Relaxed structures: SrRuO3

A uniaxial stress strained SrRuO3 along [100]. Positive strain is tensile. Indices refer to the conventional cell of the ordered crystal (I4/mcm). The atoms and the rest of the lattice relaxed, so that the only stress is the imposed one.

SrRuO3 (I4/mcm), +1.2% uniaxial strain along [100], spin-polarized, relaxed in PBEsol (VASP):
{"group": "Ibam", "cell": {"a": 5.463, "b": 5.555, "c": 7.886}, "sites": [["O", "4a", 0, 0, 0.25], ["O", "8j", 0.2042, 0.2945, 0], ["Ru", "4c", 0, 0, 0], ["Sr", "4b", 0, 0.5, 0.25]]}

SrRuO3 (I4/mcm), +2.4% uniaxial strain along [100], spin-polarized, relaxed in PBEsol (VASP):
{"group": "Ibam", "cell": {"a": 5.44, "b": 5.62, "c": 7.861}, "sites": [["O", "4a", 0, 0, 0.25], ["O", "8j", 0.2044, 0.293, 0], ["Ru", "4c", 0, 0, 0], ["Sr", "4b", 0, 0.5, 0.25]]}

SrRuO3 (I4/mcm), +3.6% uniaxial strain along [100], spin-polarized, relaxed in PBEsol (VASP):
{"group": "Ibam", "cell": {"a": 5.419, "b": 5.686, "c": 7.832}, "sites": [["O", "4a", 0, 0, 0.25], ["O", "8j", 0.2045, 0.2918, 0], ["Ru", "4c", 0, 0, 0], ["Sr", "4b", 0, 0.5, 0.25]]}

SrRuO3 (I4/mcm), +3.6% uniaxial strain along [100], other dimensions held, spin-polarized, relaxed in PBEsol (VASP):
{"group": "Ibam", "cell": {"a": 5.489, "b": 5.686, "c": 7.911}, "sites": [["O", "4a", 0, 0, 0.25], ["O", "8j", 0.2058, 0.2916, 0], ["Ru", "4c", 0, 0, 0], ["Sr", "4b", 0, 0.5, 0.25]]}
